Computed properties of BiSb3V4O16 (P2)

BiSb3V4O16 was built from BiVO4 (Pbcn) by replacing 75% of the Bi by Sb in an ordered pattern.

The geometry is from HSE06 (VASP, 520 eV cutoff) under symmetry constraints. Values from r2SCAN (VASP) and the machine-learned potential MACE-MPA-0 follow a separate relaxation.

Computing times, on virtual CPUs of a shared Intel Xeon server
Method | k-points | One run
HSE06 (VASP) | 3×1×3 | 15 min on 16 CPUs
r2SCAN (VASP) | 4×2×4 | 4.1 min on 8 CPUs
MACE-MPA-0 | n/a | under 1 s on 1 CPU
One run is the wall time to compute the 24-atom cell from scratch, at fixed geometry with those k-points, plus any analysis of its bands, orbitals and charges, which differs between methods. Semilocal runs correct the energies, forces and stresses of HSE06 (VASP) for a coarse k-mesh, and a single run's time leaves them out.

A machine-learned potential finds that this structure, once disturbed, distorts and gains at least 23 meV per atom. Spin-orbit coupling is left out of the properties listed below, though the crystal holds Bi and Sb. The HSE06 k-mesh is coarse, which can put its gap about 0.1 eV off.

Property | Method and value
Band gap (eV) | HSE06 gives 3.17, r2SCAN gives 2.08
Formation energy (eV/atom) | HSE06 gives −1.939, r2SCAN gives −2.072
Volume per atom (Å³) | HSE06 gives 13.53, r2SCAN gives 13.22, MACE-MPA-0 gives 13.90

In HSE06 the gap is direct.

The crystal is monoclinic, P2 (No. 3), with a = 4.995 Å, b = 12.203 Å, c = 5.325 Å, β = 90.2°. Its sites are O 2e (0.145, 0.6891, 0.205), 2e (0.135, 0.3138, 0.712), 2e (0.640, 0.8153, 0.292), 2e (0.366, 0.1882, 0.207), 2e (0.230, 0.9684, 0.335), 2e (0.770, 0.0327, 0.163), 2e (0.740, 0.5341, 0.170), 2e (0.270, 0.4657, 0.343); V 1a (0, 0.6097, 0), 1b (0, 0.3933, 1/2), 1d (1/2, 0.8928, 1/2), 1c (1/2, 0.1076, 0); Sb 1a (0, 0.9043, 0), 1b (0, 0.0916, 1/2), 1d (1/2, 0.5923, 1/2); Bi 1c (1/2, 0.3937, 0). V has 4 O at 1.62 to 1.85 Å; Bi has 8 O at 2.28 to 2.82 Å; Sb has 4 O at 2.09 to 2.26 Å.